Relaxed structures: Rh3Zn

In Rh3Zn, one Zn atom in 9 (site 2 of 2) was replaced by In or Au. All runs used one cell of 36 atoms, in which the atoms and the lattice relaxed.

Rh3Zn (R-3m), relaxed in r2SCAN:
{"group": "R-3m", "cell": {"a": 5.369, "c": 19.668}, "sites": [["Rh", "9d", 0, 0.5, 0.5], ["Rh", "18h", 0.0054, 0.5027, 0.2786], ["Zn", "3b", 0, 0, 0.5], ["Zn", "6c", 0, 0, 0.2757]]}

Rh3Zn (R-3m), relaxed in PBEsol:
{"group": "R-3m", "cell": {"a": 5.344, "c": 19.567}, "sites": [["Rh", "9d", 0, 0.5, 0.5], ["Rh", "18h", 0.0051, 0.5026, 0.2785], ["Zn", "3b", 0, 0, 0.5], ["Zn", "6c", 0, 0, 0.2758]]}

In substituting for Zn (site 2 of 2) in Rh3Zn (R-3m), 1 in 9, relaxed in r2SCAN:
36
Lattice="2.6973 1.5573 6.5832 -5.3916 -3.1129 6.5816 -0.0011 -9.3384 -0.0008" pbc="T T T"
Rh 0.004 -7.749 1.077
Zn -0.005 -3.126 1.126
Rh -1.382 -8.531 3.255
Zn 0 -6.23 3.3
Rh -1.344 -3.907 3.294
Rh 0.009 -1.599 3.256
Zn -2.696 -4.669 5.443
In 0.001 0.001 5.449
Rh -2.745 -9.365 5.496
Rh -4.056 -6.996 5.511
Rh -1.35 -6.942 5.505
Rh 1.346 -6.946 5.505
Rh 0.001 -4.683 5.511
Rh -1.395 -2.363 5.496
Rh 1.401 -2.367 5.505
Rh -4.03 -2.327 5.501
Rh -4.072 -8.579 7.665
Rh -1.358 -8.546 7.698
Rh -2.709 -6.193 7.67
Zn -0.013 -6.223 7.709
Rh -4.012 -3.903 7.66
Rh -1.378 -3.905 7.666
Rh 1.37 -3.917 7.671
Rh 0.008 -1.571 7.699
Zn -2.677 -1.546 7.703
Rh 1.362 0.787 7.697
Rh -4.009 -2.315 9.828
Rh -2.691 -9.335 9.873
Rh -4.044 -7.019 9.87
Rh -1.36 -6.991 9.876
Zn -2.699 -4.667 9.882
Rh -0.012 -4.661 9.87
Rh -1.342 -2.331 9.874
Zn 0.006 0.003 9.868
Zn -2.695 -7.781 12.025
Rh -2.646 -3.142 12.087

In substituting for Zn (site 2 of 2) in Rh3Zn (R-3m), 1 in 9, relaxed in PBEsol:
36
Lattice="2.6834 1.5493 6.5495 -5.3645 -3.0972 6.5482 0.0006 -9.2941 -0.0006" pbc="T T T"
Rh 0.007 -7.714 1.073
Zn -0.004 -3.111 1.119
Rh -1.372 -8.491 3.237
Rh 0.009 -1.59 3.237
Zn 0.001 -6.201 3.281
Rh -1.336 -3.888 3.278
Zn -2.677 -1.546 3.271
Zn -2.682 -4.647 5.418
In 0 0 5.421
Rh -2.73 -9.317 5.467
Rh -4.038 -6.961 5.479
Rh -1.346 -6.912 5.474
Rh 1.342 -6.916 5.474
Rh 0.001 -4.664 5.479
Rh -1.385 -2.353 5.468
Rh 1.389 -2.357 5.474
Rh -4.008 -2.314 5.471
Rh -4.047 -8.536 7.629
Rh -2.694 -6.165 7.632
Rh -3.993 -3.882 7.622
Rh -1.367 -3.884 7.63
Rh 1.363 -3.898 7.633
Rh -1.346 -8.505 7.662
Zn -0.012 -6.193 7.667
Rh 0.01 -1.561 7.663
Zn -2.663 -1.537 7.663
Rh 1.353 0.781 7.658
Rh -2.677 -9.291 9.825
Rh -4.023 -6.984 9.82
Rh -1.351 -6.958 9.827
Zn -2.685 -4.644 9.83
Rh -0.011 -4.639 9.82
Rh -3.991 -2.304 9.777
Rh -1.336 -2.32 9.826
Zn -2.681 -7.744 11.967
Rh -2.634 -3.125 12.023

Au substituting for Zn (site 2 of 2) in Rh3Zn (R-3m), 1 in 9, relaxed in r2SCAN:
36
Lattice="2.6912 1.5538 6.5865 -5.3807 -3.1065 6.5856 -0.0003 -9.3201 -0.0005" pbc="T T T"
Rh 0.001 -7.736 1.073
Zn 0 -3.115 1.124
Rh -1.367 -8.518 3.261
Zn 0 -6.215 3.304
Rh -1.343 -3.896 3.292
Zn -2.687 -1.552 3.311
Rh 0.011 -1.585 3.261
Zn -2.69 -4.66 5.441
Rh -2.727 -9.337 5.502
Rh -4.045 -6.982 5.51
Rh -1.349 -6.944 5.506
Rh 1.346 -6.948 5.502
Rh 0.003 -4.672 5.511
Rh -1.378 -2.353 5.503
Rh 1.384 -2.356 5.507
Rh -4.025 -2.324 5.499
Au 0.002 0.001 5.466
Rh -4.064 -8.558 7.67
Rh -1.336 -8.545 7.715
Rh -2.693 -6.18 7.674
Zn -0.007 -6.209 7.71
Rh -4.009 -3.898 7.659
Rh -1.372 -3.9 7.671
Rh 1.373 -3.902 7.675
Zn -2.682 -1.549 7.704
Rh 0.004 -1.544 7.716
Rh 1.34 0.774 7.711
Rh -4.016 -2.318 9.83
Rh -2.693 -9.319 9.874
Rh -4.034 -7 9.868
Rh -1.355 -6.981 9.878
Zn -2.692 -4.659 9.89
Rh -0.007 -4.653 9.869
Rh -1.345 -2.333 9.874
Zn -2.69 -7.766 12.027
Rh -2.654 -3.127 12.088

Au substituting for Zn (site 2 of 2) in Rh3Zn (R-3m), 1 in 9, relaxed in PBEsol:
36
Lattice="2.6774 1.5458 6.5515 -5.3538 -3.091 6.551 0.0001 -9.2738 -0.0003" pbc="T T T"
Rh 0.001 -7.701 1.069
Zn 0 -3.098 1.118
Rh -1.357 -8.479 3.249
Rh 0.01 -1.573 3.249
Zn 0 -6.184 3.282
Rh -1.334 -3.875 3.276
Zn -2.674 -1.544 3.293
Zn -2.677 -4.637 5.415
Au 0.001 0.001 5.442
Rh -2.71 -9.289 5.473
Rh -4.028 -6.946 5.477
Rh -1.341 -6.914 5.474
Rh 1.338 -6.918 5.47
Rh 0.002 -4.652 5.477
Rh -4.003 -2.311 5.469
Rh -1.369 -2.339 5.474
Rh 1.373 -2.341 5.474
Rh -4.041 -8.514 7.63
Rh -2.679 -6.151 7.633
Rh -3.991 -3.877 7.621
Rh -1.363 -3.879 7.63
Rh 1.364 -3.881 7.633
Rh -1.329 -8.502 7.674
Zn -0.006 -6.179 7.669
Zn -2.67 -1.541 7.665
Rh 0.004 -1.537 7.675
Rh 1.333 0.77 7.669
Rh -2.68 -9.275 9.824
Rh -4.011 -6.965 9.815
Rh -1.345 -6.946 9.828
Zn -2.679 -4.636 9.834
Rh -0.006 -4.629 9.816
Rh -4.001 -2.31 9.783
Rh -1.341 -2.321 9.824
Zn -2.677 -7.728 11.966
Rh -2.645 -3.11 12.021
